Relaxed structures: Si3C5

In a sheet of Si3C5, every Si atom was replaced by Sn or Pb. Each began in the structure of Si3C5, and the atoms and the in-plane lattice relaxed within its symmetry.

A sheet of Sn3C5, unstable to distortion according to a learned potential, relaxed in PBE (GPAW):
8
Lattice="5.9841 0 0 0 3.4137 0 0 0 16.4795" pbc="T T F"
C 0.927 1.707 6.406
C 2.265 1.707 6.572
Sn 5.573 0 6.813
C 3.121 0 6.858
Sn 2.87 0 9.092
Sn 0.237 0 9.623
C 3.821 1.707 9.95
C 5.122 1.707 10.223
